Mn5SiC2 (I4/mcm)

The starting structure is that of Mn5B2Si (I4/mcm), with B replaced by C.

VASP relaxed the atoms and the lattice in PBE, with PBE PAW potentials (C, Si, Mn_pv), a 520 eV cutoff, Gaussian smearing of 0.1 eV and 7×7×7 k-points along the computed cell's own vectors. The spins are collinear and spin–orbit coupling is left out, so no moment has an orbital part. An atom's moment is the part within a sphere round it, so the atoms' moments needn't add up to the cell's. In a test, such moments on V to Ni lay typically 0.2 to 0.4 μB from measured ordered moments. In a test, a search of spin orders like the one below ended with antiparallel spins for three in four known antiferromagnets, and with parallel ones for seven in eight ferromagnets.

Computing times, on virtual CPUs of a shared server
Method | k-points | Work | Runs | Total CPU time
PBE (VASP) | 7×7×7 | 1 cell of 16 atoms, relaxed | 6 | 20 h
A total includes any relaxation, mostly from another method's geometry, and further runs for band edges, spin states, other properties or references, whose cells and meshes can differ.

The PBE formation energy is against the pure elements, each relaxed by the same method, and has no fitted corrections. In a test on known compounds, such values lay typically 0.05 eV per atom from measured enthalpies, and over 0.18 in one case of ten. It doesn't show whether the crystal is stable against other compounds.

The crystal is tetragonal (I4/mcm). Its 16-atom cell in fractional coordinates:
a, b, c = 6.232, 6.232, 6.232 Å; α, β, γ = 126.81°, 126.81°, 78.56°
C 0.8466 0.3466 0.1932
C 0.1534 0.6534 0.8068
C 0.3466 0.1534 0.5
C 0.6534 0.8466 0.5
Si 0.25 0.25 0
Si 0.75 0.75 0
Mn 0.5 0.5 0
Mn 0 0 0
Mn 0.5161 0.0161 0.7948
Mn 0.2213 0.7213 0.2052
Mn 0.0161 0.2213 0.5
Mn 0.7213 0.5161 0.5
Mn 0.4839 0.9839 0.2052
Mn 0.7787 0.2787 0.7948
Mn 0.9839 0.7787 0.5
Mn 0.2787 0.4839 0.5

Spin moments in μB, in the same order of atoms:
PBE: −0.07 −0.07 −0.07 −0.07 −0.05 −0.05 1.00 1.00 0.50 0.50 0.50 0.50 0.50 0.50 0.50 0.50

Net spin moment of the 16-atom cell: PBE gives 5.51 μB
Formation energy: PBE gives −0.054 eV/atom
Volume: PBE gives 9.39 Å³ per atom

In PBE the state given has parallel spins, and no gap or one of under 0.1 eV. Its spins started with sizes of 4 μB on Mn. The crystal was first relaxed from a start with parallel spins, and two other patterns of signs were then tried at that geometry. The first state is the one given. The nearest other had antiparallel spins that don't cancel, with a net moment of 1.19 μB for this cell, and lay 27 meV per atom of Mn above it. An order that wasn't tried may lie lower. The relaxation kept the symmetry of the atoms and their starting spins. Any distortions of under 0.02 Å were then averaged out.